ScWO4 (I41/a)

This crystal was derived from LuWO4 (I41/a) by replacing Lu by Sc.

VASP relaxed the cell in r2SCAN, with PBE PAW potentials (O, Sc_sv, W_sv), a 520 eV cutoff, Gaussian smearing of 0.1 eV. A copy was also relaxed with PBEsol (VASP) and the machine-learned potential PET-MAD-S 1.6.

Computing times, on virtual CPUs of a shared Intel Xeon server
Method | k-points | One run
r2SCAN (VASP) | 9×9×9 | not given
r2SCAN (GPAW) | 9×9×9 | 21 min on 8 CPUs
PBEsol (VASP) | 9×9×9 | not given
PET-MAD-S 1.6 | n/a | under 1 s on 1 CPU
One run is the wall time to compute the 12-atom cell from scratch, at fixed geometry with those k-points, plus any analysis of its bands, orbitals and charges, which differs between methods.

A machine-learned potential finds that this structure, once disturbed, distorts and gains at least 43 meV per atom. The density of states is a broadened average over interpolated bands, and can be 20% or more from the value at the Fermi level itself. A review of the runs doubts the density of states, as the average over energy may be far from the value at the Fermi level itself, and can even change the other way.

The crystal is tetragonal (I41/a). Its primitive cell in POSCAR format:
ScWO4
1.0
-2.5071 2.5071 5.273
2.5071 -2.5071 5.273
2.5071 2.5071 -5.273
O Sc W
8 2 2
Direct
0.6695 0.612 0.4556
0.0805 0.638 0.0444
0.362 0.4065 0.4425
0.388 0.8435 0.0575
0.1565 0.214 0.5444
0.5935 0.036 0.9556
0.964 0.9195 0.5575
0.786 0.3305 0.9425
0.75 0.25 0.5
0 0 0
0.25 0.75 0.5
0.5 0.5 0

Formation energy (eV/atom): r2SCAN gives −2.787, PBEsol gives −2.625
Volume per atom (Å³): r2SCAN gives 11.05, PBEsol gives 10.74, PET-MAD-S 1.6 gives 11.06
Density of states within 0.4 eV of E_F (states/eV per atom): r2SCAN gives 0.49, PBEsol gives 0.57

It has no band gap in r2SCAN, and the states at the Fermi level are mainly W d.

At 0 K, PET-MAD-S 1.6 finds it unstable against strain.